Relaxed structures: Ti5TaSb2

In Ti5TaSb2, a fraction x of the Ta atoms was replaced by Nb. Every composition used one cell of 16 atoms with 2 of these sites, and the atoms and the lattice relaxed.

Ti10TaNbSb4 (I-42m), relaxed in PBEsol (GPAW):
{"group": "I-42m", "cell": {"a": 7.287, "c": 10.365}, "sites": [["Nb", "2a", 0, 0, 0], ["Sb", "8i", 0.2495, 0.2495, 0.6289], ["Ta", "2b", 0, 0, 0.5], ["Ti", "4e", 0, 0, 0.2469], ["Ti", "16j", 0.1249, 0.3737, 0.3794]]}

Ti5NbSb2 (P-4m2), relaxed in r2SCAN (VASP):
{"group": "P-4m2", "cell": {"a": 5.224, "c": 5.21}, "sites": [["Nb", "1d", 0, 0, 0.5], ["Sb", "2g", 0, 0.5, 0.2434], ["Ti", "1a", 0, 0, 0], ["Ti", "4k", 0.2506, 0.5, 0.7416]]}

Ti5NbSb2 (P-4m2), relaxed in PBEsol (GPAW):
{"group": "P-4m2", "cell": {"a": 5.16, "c": 5.166}, "sites": [["Nb", "1d", 0, 0, 0.5], ["Sb", "2g", 0, 0.5, 0.2435], ["Ti", "1a", 0, 0, 0], ["Ti", "4k", 0.2499, 0.5, 0.7423]]}
